Relaxed structures: Ga8PAs7

One point defect at a time was put into Ga8PAs7: Ga vacancy (site 5 of 5); As-on-Ga antisite (site 5 of 5). The perfect cell has 32 atoms. Its lattice was held, and the atoms relaxed.

Ga8PAs7 (Pmm2), relaxed in r2SCAN (VASP):
{"group": "Pmm2", "cell": {"a": 3.987, "b": 15.957, "c": 5.635}, "sites": [["As", "1b", 0, 0.5, 0.75], ["As", "2g", 0, 0.2474, 0.7501], ["As", "2h", 0.5, 0.1224, 0.2504], ["As", "2h", 0.5, 0.3743, 0.2496], ["Ga", "1c", 0.5, 0, 0.5133], ["Ga", "1d", 0.5, 0.5, 0.4989], ["Ga", "2g", 0, 0.1203, 0.9971], ["Ga", "2g", 0, 0.3737, 0.9985], ["Ga", "2h", 0.5, 0.2486, 0.498], ["P", "1a", 0, 0, 0.7501]]}

Ga8PAs7 (Pmm2), relaxed in PBEsol (VASP):
{"group": "Pmm2", "cell": {"a": 3.984, "b": 15.937, "c": 5.626}, "sites": [["As", "1b", 0, 0.5, 0.7498], ["As", "2g", 0, 0.2472, 0.75], ["As", "2h", 0.5, 0.1223, 0.2505], ["As", "2h", 0.5, 0.3743, 0.2494], ["Ga", "1c", 0.5, 0, 0.5146], ["Ga", "1d", 0.5, 0.5, 0.4986], ["Ga", "2g", 0, 0.1202, 0.9973], ["Ga", "2g", 0, 0.3736, 0.9982], ["Ga", "2h", 0.5, 0.2485, 0.4979], ["P", "1a", 0, 0, 0.7502]]}

A neutral Ga vacancy (site 5 of 5) in Ga8PAs7 (Pmm2), 32-atom cell, relaxed in r2SCAN (VASP):
{"group": "Amm2", "cell": {"a": 15.957, "b": 7.975, "c": 11.271}, "sites": [["As", "4c", 0.098, 0, 0.1181], ["As", "4c", 0.1196, 0, 0.6283], ["As", "4c", 0.3678, 0, 0.1214], ["As", "4c", 0.373, 0, 0.6253], ["As", "4e", 0.5, 0.2485, 0.3737], ["As", "8f", 0.243, 0.2462, 0.373], ["Ga", "2a", 0, 0, 0.4893], ["Ga", "2b", 0.5, 0, 0.0005], ["Ga", "2b", 0.5, 0, 0.5021], ["Ga", "4c", 0.2342, 0, 0.9977], ["Ga", "4c", 0.2449, 0, 0.5039], ["Ga", "8f", 0.1124, 0.2458, 0.2527], ["Ga", "8f", 0.3714, 0.2487, 0.251], ["P", "4d", 0, 0.2425, 0.8858]]}

A neutral Ga vacancy (site 5 of 5) in Ga8PAs7 (Pmm2), 32-atom cell, relaxed in PBEsol (VASP):
{"group": "Amm2", "cell": {"a": 15.937, "b": 7.969, "c": 11.252}, "sites": [["As", "4c", 0.0928, 0, 0.1149], ["As", "4c", 0.1189, 0, 0.6291], ["As", "4c", 0.3666, 0, 0.1208], ["As", "4c", 0.3727, 0, 0.6249], ["As", "4e", 0.5, 0.2487, 0.3734], ["As", "8f", 0.242, 0.2459, 0.3725], ["Ga", "2a", 0, 0, 0.4885], ["Ga", "2b", 0.5, 0, 0.0011], ["Ga", "2b", 0.5, 0, 0.502], ["Ga", "4c", 0.2321, 0, 0.998], ["Ga", "4c", 0.2441, 0, 0.5042], ["Ga", "8f", 0.111, 0.2443, 0.2529], ["Ga", "8f", 0.371, 0.2488, 0.2511], ["P", "4d", 0, 0.2379, 0.8895]]}

A neutral As-on-Ga antisite (site 5 of 5) in Ga8PAs7 (Pmm2), 32-atom cell, relaxed in r2SCAN (VASP):
{"group": "Amm2", "cell": {"a": 15.957, "b": 7.975, "c": 11.271}, "sites": [["As", "2a", 0, 0, 0.9905], ["As", "4c", 0.1226, 0, 0.6259], ["As", "4c", 0.1295, 0, 0.1279], ["As", "4c", 0.3746, 0, 0.6261], ["As", "4c", 0.3755, 0, 0.1253], ["As", "4e", 0.5, 0.2497, 0.3754], ["As", "8f", 0.2486, 0.2493, 0.3756], ["Ga", "2a", 0, 0, 0.4948], ["Ga", "2b", 0.5, 0, 0.0003], ["Ga", "2b", 0.5, 0, 0.501], ["Ga", "4c", 0.249, 0, 0.5022], ["Ga", "4c", 0.2517, 0, 0.9992], ["Ga", "8f", 0.1221, 0.2493, 0.2519], ["Ga", "8f", 0.3743, 0.2493, 0.2508], ["P", "4d", 0, 0.2331, 0.3679]]}

A neutral As-on-Ga antisite (site 5 of 5) in Ga8PAs7 (Pmm2), 32-atom cell, relaxed in PBEsol (VASP):
{"group": "Amm2", "cell": {"a": 15.937, "b": 7.969, "c": 11.252}, "sites": [["As", "2a", 0, 0, 0.9897], ["As", "4c", 0.1226, 0, 0.6259], ["As", "4c", 0.1286, 0, 0.1276], ["As", "4c", 0.3746, 0, 0.6261], ["As", "4c", 0.3753, 0, 0.1255], ["As", "4e", 0.5, 0.2497, 0.3754], ["As", "8f", 0.2483, 0.2491, 0.3755], ["Ga", "2a", 0, 0, 0.4952], ["Ga", "2b", 0.5, 0, 0.0003], ["Ga", "2b", 0.5, 0, 0.501], ["Ga", "4c", 0.2489, 0, 0.5022], ["Ga", "4c", 0.2515, 0, 0.9991], ["Ga", "8f", 0.1217, 0.2496, 0.2519], ["Ga", "8f", 0.3742, 0.2495, 0.2509], ["P", "4d", 0, 0.2333, 0.3687]]}
